Relaxed structures: Co7Ir

In Co7Ir, every Ir atom was replaced by Ni, Ru or Rh. Each began in the structure of Co7Ir, and the atoms and the lattice relaxed within its symmetry.

Co7Ir (I4/mmm), spin-polarized, unstable to distortion according to a learned potential, relaxed in r2SCAN (VASP):
{"group": "I4/mmm", "cell": {"a": 4.001, "c": 11.543}, "sites": [["Co", "2a", 0, 0, 0], ["Co", "4e", 0, 0, 0.2491], ["Co", "8g", 0, 0.5, 0.1316], ["Ir", "2b", 0, 0, 0.5]]}

Co7Ni (I4/mmm), spin-polarized, unstable to distortion according to a learned potential, relaxed in PBEsol (VASP) (doubtful: it relaxed to a cell whose proportions differ from the given one's by over 8%):
{"group": "I4/mmm", "cell": {"a": 4.031, "c": 10.366}, "sites": [["Co", "2a", 0, 0, 0], ["Co", "4e", 0, 0, 0.2521], ["Co", "8g", 0, 0.5, 0.1251], ["Ni", "2b", 0, 0, 0.5]]}

Co7Ru (I4/mmm), spin-polarized, unstable to distortion according to a learned potential, relaxed in PBEsol (VASP) (doubtful: it relaxed to a cell whose proportions differ from the given one's by over 8%):
{"group": "I4/mmm", "cell": {"a": 4.08, "c": 10.612}, "sites": [["Co", "2a", 0, 0, 0], ["Co", "4e", 0, 0, 0.2469], ["Co", "8g", 0, 0.5, 0.1316], ["Ru", "2b", 0, 0, 0.5]]}

Co7Rh (I4/mmm), spin-polarized, unstable to distortion according to a learned potential, relaxed in PBEsol (VASP) (doubtful: it relaxed to a cell whose proportions differ from the given one's by over 8%):
{"group": "I4/mmm", "cell": {"a": 4.064, "c": 10.71}, "sites": [["Co", "2a", 0, 0, 0], ["Co", "4e", 0, 0, 0.2487], ["Co", "8g", 0, 0.5, 0.1333], ["Rh", "2b", 0, 0, 0.5]]}

Co7Ni (I4/mmm), held on the lattice of Co7Ir, spin-polarized, relaxed in r2SCAN (VASP):
{"group": "I4/mmm", "cell": {"a": 4.001, "c": 11.542}, "sites": [["Co", "2a", 0, 0, 0], ["Co", "4e", 0, 0, 0.2507], ["Co", "8g", 0, 0.5, 0.1271], ["Ni", "2b", 0, 0, 0.5]]}

Co7Ni (I4/mmm), held on the lattice of Co7Ir, spin-polarized, relaxed in PBEsol (VASP) (doubtful: it relaxed to a cell whose proportions differ from the given one's by over 8%):
{"group": "I4/mmm", "cell": {"a": 4.072, "c": 10.74}, "sites": [["Co", "2a", 0, 0, 0], ["Co", "4e", 0, 0, 0.2531], ["Co", "8g", 0, 0.5, 0.1258], ["Ni", "2b", 0, 0, 0.5]]}
